Relaxed structures: PrSF

The amount of O in PrSF was varied, by putting it in place of one F atom in cells of 24 and 12 atoms. In each cell the atoms and the lattice relaxed.

PrSF (P4/nmm), spin-polarized, relaxed in r2SCAN (VASP):
{"group": "P4/nmm", "origin": 2, "cell": {"a": 3.952, "c": 6.949}, "sites": [["F", "2a", 0.25, 0.75, 0], ["Pr", "2c", 0.25, 0.25, 0.7713], ["S", "2c", 0.25, 0.25, 0.35]]}

PrSF (P4/nmm), spin-polarized, relaxed in HISS (our DFT code):
{"group": "P4/nmm", "origin": 2, "cell": {"a": 3.953, "c": 6.925}, "sites": [["F", "2a", 0.25, 0.75, 0], ["Pr", "2c", 0.25, 0.25, 0.7703], ["S", "2c", 0.25, 0.25, 0.3507]]}

O substituting for F in PrSF (P4/nmm), 12.5% O, spin-polarized, relaxed in PBEsol (our DFT code):
{"group": "I-4m2", "cell": {"a": 7.743, "c": 13.697}, "sites": [["F", "2b", 0, 0, 0.5], ["F", "4f", 0, 0.5, 0.0013], ["F", "8g", 0.2445, 0.2445, 0.5], ["O", "2a", 0, 0, 0], ["Pr", "8i", 0, 0.2403, 0.8918], ["Pr", "8i", 0, 0.2468, 0.3828], ["S", "8i", 0, 0.2504, 0.6787], ["S", "8i", 0, 0.2533, 0.1767]]}

O substituting for F in PrSF (P4/nmm), 25% O, spin-polarized, relaxed in PBEsol (our DFT code):
{"group": "I-42m", "cell": {"a": 5.467, "c": 13.557}, "sites": [["F", "2b", 0, 0, 0.5], ["F", "4c", 0, 0.5, 0], ["O", "2a", 0, 0, 0], ["Pr", "8i", 0.2373, 0.2373, 0.8897], ["S", "8i", 0.2433, 0.2433, 0.6785]]}

O substituting for F in PrSF (P4/nmm), 25% O, spin-polarized, relaxed in r2SCAN (VASP):
{"group": "I-42m", "cell": {"a": 5.558, "c": 13.762}, "sites": [["F", "2b", 0, 0, 0.5], ["F", "4c", 0, 0.5, 0], ["O", "2a", 0, 0, 0], ["Pr", "8i", 0.2376, 0.2376, 0.8912], ["S", "8i", 0.2435, 0.2435, 0.6773]]}
